Relaxed structures: HfTi5N4

One point defect at a time was put into HfTi5N4: N vacancy (next to 1 Hf and 5 Ti); Ti vacancy (site 2 of 3); Ti vacancy (site 3 of 3). The perfect cell has 30 atoms. Its lattice was held, and the atoms relaxed.

HfTi5N4 (P-1), relaxed in r2SCAN:
{"group": "P-1", "cell": {"a": 3.057, "b": 6.127, "c": 6.685, "alpha": 75.59, "beta": 76.79, "gamma": 90.0}, "sites": [["Hf", "1a", 0, 0, 0], ["N", "2i", 0.1717, 0.0886, 0.6566], ["N", "2i", 0.4948, 0.7358, 0.0104], ["Ti", "1c", 0, 0.5, 0], ["Ti", "2i", 0.3265, 0.6768, 0.3476], ["Ti", "2i", 0.3339, 0.1507, 0.3321]]}

HfTi5N4 (P-1), relaxed in PBEsol:
{"group": "P-1", "cell": {"a": 3.037, "b": 6.084, "c": 6.652, "alpha": 75.54, "beta": 76.8, "gamma": 90.0}, "sites": [["Hf", "1a", 0, 0, 0], ["N", "2i", 0.1723, 0.0903, 0.6552], ["N", "2i", 0.4948, 0.7345, 0.0106], ["Ti", "1c", 0, 0.5, 0], ["Ti", "2i", 0.3275, 0.6776, 0.3456], ["Ti", "2i", 0.3344, 0.1493, 0.3312]]}

A neutral N vacancy (next to 1 Hf and 5 Ti) in HfTi5N4 (P-1), 30-atom cell, relaxed in r2SCAN:
29
Lattice="-1.5665 -3.0566 5.9238 -4.9419 -1.5283 -5.9237 6.5084 -4.585 -0.0001" pbc="T T T"
Ti -0.83 -4.58 -5.031
N 1.204 -4.575 -4.353
Ti -3.184 -3.097 -3.985
Ti 0.836 -6.116 -2.96
Ti 0.791 -3.056 -2.954
Ti -1.748 -1.504 -1.963
Ti -1.792 -4.585 -1.899
N 0.354 -7.636 -1.555
N 0.324 -4.584 -1.561
Ti 2.402 -4.584 -0.886
Ti -4.106 -2.991 -0.946
N -2.105 -6.122 -0.531
N 4.449 -4.588 -0.503
N -2.109 -3.051 -0.525
Hf -0.008 -6.114 0.001
Hf -6.472 -4.586 0.011
Hf -0.014 -3.053 0.006
N 2.092 -6.089 0.526
N 2.091 -3.084 0.519
Ti 4.114 -6.113 0.893
Ti -2.474 -4.595 0.904
N -0.4 -4.583 1.541
N -0.362 -1.534 1.558
Ti 1.746 -4.587 1.909
Ti 1.749 -7.582 1.967
Ti -0.715 -3.053 2.993
Ti 3.232 -6.138 4.004
N -1.222 -4.592 4.361
Ti 0.836 -4.66 4.962

A neutral N vacancy (next to 1 Hf and 5 Ti) in HfTi5N4 (P-1), 30-atom cell, relaxed in PBEsol:
29
Lattice="-1.5595 -3.0369 5.881 -4.9167 -1.5185 -5.88 6.4762 -4.5554 -0.001" pbc="T T T"
Ti -0.818 -4.552 -5.003
N 1.205 -4.55 -4.315
Ti -3.185 -3.068 -3.95
Ti 0.809 -6.075 -2.946
Ti 0.777 -3.042 -2.935
Ti -1.767 -4.557 -1.877
Ti -1.722 -1.504 -1.939
N 0.357 -7.588 -1.551
N 0.329 -4.555 -1.557
Ti 2.384 -4.554 -0.868
Ti -4.09 -2.968 -0.947
N -2.103 -6.076 -0.526
N 4.418 -4.558 -0.515
N -2.104 -3.036 -0.523
Hf -0.005 -6.077 0
Hf -6.45 -4.556 0.005
Hf -0.009 -3.031 0.005
N 2.091 -6.061 0.534
N 2.089 -3.053 0.53
Ti 4.102 -6.076 0.876
Ti -2.428 -4.561 0.901
N -0.393 -4.554 1.54
N -0.354 -1.52 1.553
Ti 1.722 -4.559 1.891
Ti 1.726 -7.54 1.956
Ti -0.731 -3.03 2.964
Ti 3.222 -6.088 3.982
N -1.21 -4.56 4.323
Ti 0.826 -4.637 4.92

A neutral Ti vacancy (site 2 of 3) in HfTi5N4 (P-1), 30-atom cell, relaxed in r2SCAN:
29
Lattice="-1.5665 -3.0566 5.9238 -4.9419 -1.5283 -5.9237 6.5084 -4.585 -0.0001" pbc="T T T"
Ti -0.839 -4.542 -4.965
N 1.208 -4.589 -4.376
Ti -3.248 -3.074 -4.009
Ti 0.795 -6.122 -2.964
Ti -1.763 -4.589 -1.897
N 0.311 -7.654 -1.585
N 0.333 -4.574 -1.582
Ti 2.423 -4.581 -0.878
Ti -4.091 -3.064 -0.883
N -2.082 -6.114 -0.5
N 4.388 -4.529 -0.52
N -2.125 -3.113 -0.524
Hf -0.028 -3.037 -0.051
Hf 0.007 -6.11 -0.007
N 2.11 -6.121 0.513
N 2.078 -3.048 0.53
N -4.407 -4.588 0.575
Ti 4.12 -6.119 0.828
Ti -2.388 -4.617 0.906
N -0.372 -1.532 1.53
N -0.362 -4.575 1.552
Ti 1.721 -7.627 1.9
Ti 1.766 -4.582 1.907
Ti -0.741 -6.083 2.987
Ti -0.772 -3.077 2.959
Ti 3.157 -6.117 4.041
N -1.077 -4.582 4.361
Ti 0.864 -4.58 5.074
Hf -1.594 -3.078 5.874

A neutral Ti vacancy (site 2 of 3) in HfTi5N4 (P-1), 30-atom cell, relaxed in PBEsol:
29
Lattice="-1.5595 -3.0369 5.881 -4.9167 -1.5185 -5.88 6.4762 -4.5554 -0.001" pbc="T T T"
Ti -0.825 -4.515 -4.943
N 1.205 -4.559 -4.332
Ti -3.239 -3.047 -3.979
Ti 0.775 -6.082 -2.949
Ti -1.738 -4.557 -1.877
N 0.319 -7.602 -1.577
N 0.338 -4.548 -1.573
Ti 2.402 -4.551 -0.864
Ti -4.08 -3.044 -0.868
N -2.075 -6.074 -0.507
N 4.364 -4.509 -0.533
N -2.115 -3.085 -0.537
Hf 0.008 -6.072 -0.003
Hf -0.024 -3.018 -0.045
N 2.105 -6.082 0.521
N 2.077 -3.028 0.536
N -4.382 -4.557 0.573
Ti 4.108 -6.081 0.81
Ti -2.373 -4.587 0.893
N -0.354 -4.546 1.55
N -0.368 -1.522 1.53
Ti 1.707 -7.585 1.889
Ti 1.75 -4.552 1.89
Ti -0.783 -3.059 2.937
Ti -0.753 -6.042 2.964
Ti 3.158 -6.078 4.014
N -1.081 -4.553 4.321
Ti 0.853 -4.551 5.04
Hf -1.584 -3.058 5.835

A neutral Ti vacancy (site 3 of 3) in HfTi5N4 (P-1), 30-atom cell, relaxed in r2SCAN:
29
Lattice="-1.5665 -3.0566 5.9238 -4.9419 -1.5283 -5.9237 6.5084 -4.585 -0.0001" pbc="T T T"
Ti -0.831 -4.572 -5.081
N 1.176 -4.572 -4.362
Ti -3.193 -3.019 -4.05
Ti 0.8 -6.112 -2.942
Ti -1.797 -1.487 -1.936
Ti -1.794 -4.573 -1.84
N 0.362 -7.639 -1.55
N 0.33 -4.584 -1.544
Ti 2.374 -4.584 -0.882
Ti -4.087 -3.101 -0.842
N -2.096 -6.194 -0.592
N -2.099 -2.979 -0.578
N 4.388 -4.586 -0.54
Hf -0.041 -6.092 0.028
Hf 6.471 -4.588 -0.017
Hf -0.035 -3.071 0.021
N 2.092 -6.133 0.531
N -4.436 -4.582 0.547
N 2.096 -3.037 0.524
Ti 4.116 -6.127 0.874
N -0.207 -4.585 1.633
N -0.366 -1.539 1.567
Ti 1.724 -7.681 1.895
Ti 1.823 -4.581 1.9
Ti -0.771 -6.102 2.978
Ti -0.737 -3.078 2.977
Ti 3.227 -6.173 3.953
N -1.244 -4.59 4.331
Ti 0.871 -4.534 5.076

A neutral Ti vacancy (site 3 of 3) in HfTi5N4 (P-1), 30-atom cell, relaxed in PBEsol:
29
Lattice="-1.5595 -3.0369 5.881 -4.9167 -1.5185 -5.88 6.4762 -4.5554 -0.001" pbc="T T T"
Ti -0.821 -4.543 -5.049
N 1.174 -4.545 -4.323
Ti -3.19 -3.006 -4.021
Ti 0.786 -6.072 -2.924
Ti -1.768 -1.476 -1.916
Ti -1.77 -4.543 -1.82
N 0.363 -7.591 -1.546
N 0.331 -4.555 -1.541
Ti 2.355 -4.555 -0.872
Ti -4.076 -3.075 -0.835
N -2.091 -6.147 -0.596
N -2.093 -2.966 -0.577
N 4.365 -4.556 -0.543
Hf -0.038 -6.053 0.026
Hf 6.444 -4.558 -0.013
Hf -0.031 -3.051 0.019
N 2.086 -6.09 0.534
N 2.089 -3.02 0.528
N -4.395 -4.552 0.553
Ti 4.101 -6.087 0.856
N -0.219 -4.556 1.624
N -0.365 -1.527 1.564
Ti 1.705 -7.624 1.876
Ti 1.805 -4.55 1.887
Ti -0.776 -6.059 2.949
Ti -0.74 -3.062 2.946
Ti 3.223 -6.135 3.931
N -1.235 -4.559 4.298
Ti 0.854 -4.511 5.044
